Relaxed structures: ScCoTe

Films of ScCoTe with (110) faces were cut to different thicknesses. Each has the bulk's composition, and bare surfaces. Indices refer to the conventional cell of the ordered crystal (F-43m). The in-plane lattice was held at the bulk's, and all atoms relaxed.

ScCoTe (F-43m), relaxed in PBEsol (GPAW):
{"group": "F-43m", "cell": {"a": 5.969}, "sites": [["Co", "4d", 0.25, 0.25, 0.75], ["Sc", "4a", 0, 0, 0], ["Te", "4b", 0, 0, 0.5]]}

The (110) surface of ScCoTe (F-43m), 4.2 Å film, relaxed in PBEsol (GPAW):
6
Lattice="5.9693 0 0 0 4.2209 0 0 0 15.1105" pbc="T T F"
Te 0.036 2.11 6.358
Sc 3.007 2.11 6.623
Co 1.434 0 6.759
Co 4.419 2.11 8.351
Sc 0.022 0 8.487
Te 3.021 0 8.752

The (110) surface of ScCoTe (F-43m), 6.3 Å film, relaxed in PBEsol (GPAW):
9
Lattice="5.9693 0 0 0 4.2209 0 0 0 17.2209" pbc="T T F"
Te 5.955 2.11 6.383
Sc 2.959 2.11 6.552
Co 1.494 0 6.696
Sc 0.07 0 8.61
Te 3.059 0 8.61
Co 4.409 2.11 8.61
Co 1.494 0 10.525
Sc 2.959 2.11 10.669
Te 5.955 2.11 10.838

The (110) surface of ScCoTe (F-43m), 8.4 Å film, relaxed in PBEsol (GPAW):
12
Lattice="5.9693 0 0 0 4.2209 0 0 0 19.3314" pbc="T T F"
Te 5.941 2.11 6.373
Sc 2.943 2.11 6.57
Co 1.478 0 6.712
Sc 0.049 0 8.573
Te 3.039 0 8.635
Co 4.457 2.11 8.596
Co 1.473 0 10.735
Te 0.055 2.11 10.696
Sc 3.034 2.11 10.758
Co 4.462 2.11 12.62
Sc 5.928 0 12.761
Te 2.957 0 12.959
